Relaxed structures: CaGe2P2

In CaGe2P2, a fraction x of the P atoms was replaced by As. Every composition used one cell of 10 atoms with 4 of these sites, and the atoms and the lattice relaxed.

CaGe2P2 (C2/m), relaxed in rVV10 (our DFT code):
{"group": "C2/m", "cell": {"a": 6.708, "b": 3.878, "c": 8.712, "beta": 104.84}, "sites": [["Ca", "2a", 0, 0, 0], ["Ge", "4i", 0.2112, 0, 0.6338], ["P", "4i", 0.0925, 0.5, 0.7776]]}

CaGe2P2 (C2/m), relaxed in LDA (CP2K):
{"group": "C2/m", "cell": {"a": 6.513, "b": 3.773, "c": 8.269, "beta": 105.13}, "sites": [["Ca", "2a", 0, 0, 0], ["Ge", "4i", 0.2074, 0, 0.6224], ["P", "4i", 0.0893, 0.5, 0.7681]]}

CaGe2AsP (P2/m), relaxed in r2SCAN+rVV10 (our DFT code):
{"group": "P2/m", "cell": {"a": 6.703, "b": 3.879, "c": 8.491, "beta": 105.12}, "sites": [["As", "2n", 0.0907, 0.5, 0.7679], ["Ca", "1a", 0, 0, 0], ["Ca", "1e", 0.5, 0.5, 0], ["Ge", "2m", 0.2165, 0, 0.6192], ["Ge", "2n", 0.2994, 0.5, 0.3757], ["P", "2m", 0.411, 0, 0.2312]]}

CaGe2AsP (P2/m), relaxed in LDA (CP2K):
{"group": "P2/m", "cell": {"a": 6.628, "b": 3.836, "c": 8.345, "beta": 105.26}, "sites": [["As", "2n", 0.0909, 0.5, 0.7684], ["Ca", "1a", 0, 0, 0], ["Ca", "1e", 0.5, 0.5, 0], ["Ge", "2m", 0.2149, 0, 0.6169], ["Ge", "2n", 0.3, 0.5, 0.3774], ["P", "2m", 0.4115, 0, 0.2317]]}

Ca2Ge4As3P (Pm), relaxed in r2SCAN+rVV10 (our DFT code):
{"group": "Pm", "cell": {"a": 6.757, "b": 3.909, "c": 8.532, "beta": 105.24}, "sites": [["As", "1a", 0.5893, 0, 0.7702], ["As", "1b", 0.0901, 0.5, 0.7674], ["As", "1b", 0.9102, 0.5, 0.2311], ["Ca", "1a", 0.0043, 0, 0.0026], ["Ca", "1b", 0.4986, 0.5, 0.0059], ["Ge", "1a", 0.2065, 0, 0.6164], ["Ge", "1a", 0.7843, 0, 0.3786], ["Ge", "1b", 0.2998, 0.5, 0.376], ["Ge", "1b", 0.7058, 0.5, 0.6191], ["P", "1a", 0.4112, 0, 0.2327]]}

CaGe2As2 (C2/m), relaxed in rVV10 (our DFT code):
{"group": "C2/m", "cell": {"a": 6.963, "b": 4.025, "c": 8.847, "beta": 105.18}, "sites": [["As", "4i", 0.092, 0.5, 0.7764], ["Ca", "2a", 0, 0, 0], ["Ge", "4i", 0.2089, 0, 0.6269]]}

CaGe2As2 (C2/m), relaxed in r2SCAN+rVV10 (our DFT code):
{"group": "C2/m", "cell": {"a": 6.81, "b": 3.938, "c": 8.575, "beta": 105.31}, "sites": [["As", "4i", 0.0894, 0.5, 0.7685], ["Ca", "2a", 0, 0, 0], ["Ge", "4i", 0.2062, 0, 0.6188]]}

CaGe2As2 (C2/m), relaxed in LDA (CP2K):
{"group": "C2/m", "cell": {"a": 6.735, "b": 3.898, "c": 8.423, "beta": 105.39}, "sites": [["As", "4i", 0.0893, 0.5, 0.7684], ["Ca", "2a", 0, 0, 0], ["Ge", "4i", 0.2054, 0, 0.6167]]}
